Crystal record: Sr2MgCrO6 (I4/m)

This crystal was built from Sr2MgMoO6 (P-1) by replacing Mo by Cr.

Structure relaxed by PBEsol in our DFT code. Also run on that structure: TASK (GPAW). Relaxed separately: the machine-learned potential PET-OMAD-S and r2SCAN (our DFT code).

Computing times, on virtual CPUs of a shared AMD EPYC server
Method | k-points | One run
PBEsol (our DFT code) | 5×5×6 | 47 s on 1 CPU
r2SCAN (our DFT code) | 5×5×6 | 38 s on 1 CPU
TASK (GPAW) | 5×5×6 | not given
PBE0-1/3 (VASP) | 3×3×4 | not given
HSE06 (VASP) | 3×3×3 | not given
PET-OMAD-S | n/a | under 1 s on 1 CPU
One run is the wall time to compute the 10-atom cell from scratch, at fixed geometry with those k-points, plus any analysis of its bands, orbitals and charges, which differs between methods. Semilocal runs correct the energies, forces and stresses of HSE06 (VASP) for a coarse k-mesh, and a single run's time leaves them out.

The properties listed below are for a state with no moment on Cr. TASK is a meta-GGA for band gaps, whose exchange depends strongly on the kinetic energy density, with LDA correlation.

Property | PBEsol | PET-OMAD-S | r2SCAN | TASK
Band gap (eV) | 0.36 | n/a | 0.48 | 0.72
Formation energy (eV/atom) | −2.493 | n/a | −2.614 | n/a
Volume per atom (Å³) | 11.36 | 11.34 | 11.48 | n/a
Bulk modulus (GPa) | 144 | 141 | 147 | n/a
Shear modulus (GPa) | 63 | 59 | 77 | n/a
Debye temperature from elasticity (K) | 520 | 503 | 575 | n/a

In PBEsol the valence edge is mainly O p; the conduction edge is mainly Cr d. In VASP, PBEsol gives a shear modulus of 69 GPa and a Debye temperature from elasticity of 544 K. PBE0-1/3 typically makes a semiconductor's gap 1.1 eV too wide. The hybrid PBE0-1/3 in the program VASP disagrees on the band gap, giving 2.80 eV.

At 0 K, PBEsol finds no imaginary vibration at the zone centre. The hybrid HSE06 in the program VASP relaxes the crystal into a higher symmetry, or very nearly so.

The crystal is tetragonal (I4/m). Its primitive cell in extended XYZ format, in Å:
10
Lattice="5.4232 0 -0.0003 0 5.4232 -0.0012 -2.7114 -2.7108 3.8644" pbc="T T T"
O 4.115 1.552 -0.001
O 1.308 3.871 -0.001
O 2.712 2.712 1.829
O 0 0 2.034
O 3.871 4.115 -0.001
O 1.552 1.308 0
Mg 0 0 0
Sr 2.712 0 1.932
Sr 0 2.712 1.931
Cr 2.712 2.712 -0.001

Mg has 6 O at 2.03 Å; Cr has 6 O at 1.82 to 1.83 Å.